Relaxed structures: Na2Mg2AsSb

In Na2Mg2AsSb, every Na atom was replaced by K, Rb or Cs. Each began in the structure of Na2Mg2AsSb, and the atoms and the lattice relaxed within its symmetry.

Na2Mg2AsSb (P4mm), relaxed in PBEsol+D3 (GPAW):
{"group": "P4mm", "cell": {"a": 4.442, "c": 7.327}, "sites": [["As", "1b", 0.5, 0.5, 0.8655], ["Mg", "2c", 0, 0.5, 0.6562], ["Na", "1a", 0, 0, 0.0049], ["Na", "1b", 0.5, 0.5, 0.2752], ["Sb", "1a", 0, 0, 0.4163]]}

Na2Mg2AsSb (P4mm), relaxed in N12 (VASP):
{"group": "P4mm", "cell": {"a": 4.428, "c": 7.383}, "sites": [["As", "1b", 0.5, 0.5, 0.8702], ["Mg", "2c", 0, 0.5, 0.6568], ["Na", "1a", 0, 0, 0.9879], ["Na", "1b", 0.5, 0.5, 0.2905], ["Sb", "1a", 0, 0, 0.4121]]}

Na2Mg2AsSb (P4mm), relaxed in LDA (SIESTA):
{"group": "P4mm", "cell": {"a": 4.448, "c": 7.266}, "sites": [["As", "1b", 0.5, 0.5, 0.8677], ["Mg", "2c", 0, 0.5, 0.6573], ["Na", "1a", 0, 0, 0.9997], ["Na", "1b", 0.5, 0.5, 0.2768], ["Sb", "1a", 0, 0, 0.4156]]}

K2Mg2AsSb (P4mm), relaxed in PBEsol (VASP):
{"group": "P4mm", "cell": {"a": 4.654, "c": 7.997}, "sites": [["As", "1b", 0.5, 0.5, 0.839], ["K", "1a", 0, 0, 0.995], ["K", "1b", 0.5, 0.5, 0.2861], ["Mg", "2c", 0, 0.5, 0.6555], ["Sb", "1a", 0, 0, 0.4432]]}

K2Mg2AsSb (P4mm), relaxed in PBEsol+D3 (GPAW):
{"group": "P4mm", "cell": {"a": 4.609, "c": 7.923}, "sites": [["As", "1b", 0.5, 0.5, 0.8404], ["K", "1a", 0, 0, 0], ["K", "1b", 0.5, 0.5, 0.2818], ["Mg", "2c", 0, 0.5, 0.6553], ["Sb", "1a", 0, 0, 0.4415]]}

K2Mg2AsSb (P4mm), relaxed in N12 (VASP):
{"group": "P4mm", "cell": {"a": 4.614, "c": 8.052}, "sites": [["As", "1b", 0.5, 0.5, 0.8402], ["K", "1a", 0, 0, 0.9843], ["K", "1b", 0.5, 0.5, 0.2982], ["Mg", "2c", 0, 0.5, 0.6552], ["Sb", "1a", 0, 0, 0.4412]]}

K2Mg2AsSb (P4mm), relaxed in LDA (SIESTA):
{"group": "P4mm", "cell": {"a": 4.588, "c": 7.831}, "sites": [["As", "1b", 0.5, 0.5, 0.8451], ["K", "1a", 0, 0, 0.9946], ["K", "1b", 0.5, 0.5, 0.2842], ["Mg", "2c", 0, 0.5, 0.656], ["Sb", "1a", 0, 0, 0.4386]]}

Rb2Mg2AsSb (P4mm), relaxed in PBEsol+D3 (GPAW):
{"group": "P4mm", "cell": {"a": 4.675, "c": 8.202}, "sites": [["As", "1b", 0.5, 0.5, 0.8301], ["Mg", "2c", 0, 0.5, 0.655], ["Rb", "1a", 0, 0, 0.0005], ["Rb", "1b", 0.5, 0.5, 0.2814], ["Sb", "1a", 0, 0, 0.4524]]}

Rb2Mg2AsSb (P4mm), relaxed in N12 (VASP):
{"group": "P4mm", "cell": {"a": 4.69, "c": 8.39}, "sites": [["As", "1b", 0.5, 0.5, 0.8279], ["Mg", "2c", 0, 0.5, 0.6547], ["Rb", "1a", 0, 0, 0.9829], ["Rb", "1b", 0.5, 0.5, 0.3001], ["Sb", "1a", 0, 0, 0.4539]]}

Rb2Mg2AsSb (P4mm), relaxed in LDA (SIESTA):
{"group": "P4mm", "cell": {"a": 4.65, "c": 8.136}, "sites": [["As", "1b", 0.5, 0.5, 0.8346], ["Mg", "2c", 0, 0.5, 0.6555], ["Rb", "1a", 0, 0, 0.9953], ["Rb", "1b", 0.5, 0.5, 0.2835], ["Sb", "1a", 0, 0, 0.4499]]}

Cs2Mg2AsSb (P4mm), relaxed in PBEsol+D3 (GPAW):
{"group": "P4mm", "cell": {"a": 4.705, "c": 8.581}, "sites": [["As", "1b", 0.5, 0.5, 0.8203], ["Cs", "1a", 0, 0, 0.0024], ["Cs", "1b", 0.5, 0.5, 0.2785], ["Mg", "2c", 0, 0.5, 0.6549], ["Sb", "1a", 0, 0, 0.4633]]}

Cs2Mg2AsSb (P4mm), relaxed in N12 (VASP):
{"group": "P4mm", "cell": {"a": 4.745, "c": 8.896}, "sites": [["As", "1b", 0.5, 0.5, 0.8143], ["Cs", "1a", 0, 0, 0.9805], ["Cs", "1b", 0.5, 0.5, 0.3018], ["Mg", "2c", 0, 0.5, 0.6544], ["Sb", "1a", 0, 0, 0.4689]]}

Cs2Mg2AsSb (P4mm), relaxed in r2SCAN (VASP):
{"group": "P4mm", "cell": {"a": 4.786, "c": 8.86}, "sites": [["As", "1b", 0.5, 0.5, 0.8133], ["Cs", "1a", 0, 0, 0.9967], ["Cs", "1b", 0.5, 0.5, 0.2835], ["Mg", "2c", 0, 0.5, 0.6549], ["Sb", "1a", 0, 0, 0.471]]}

Cs2Mg2AsSb (P4mm), relaxed in LDA (SIESTA):
{"group": "P4mm", "cell": {"a": 4.685, "c": 8.504}, "sites": [["As", "1b", 0.5, 0.5, 0.8245], ["Cs", "1a", 0, 0, 0.9986], ["Cs", "1b", 0.5, 0.5, 0.2803], ["Mg", "2c", 0, 0.5, 0.6551], ["Sb", "1a", 0, 0, 0.4608]]}
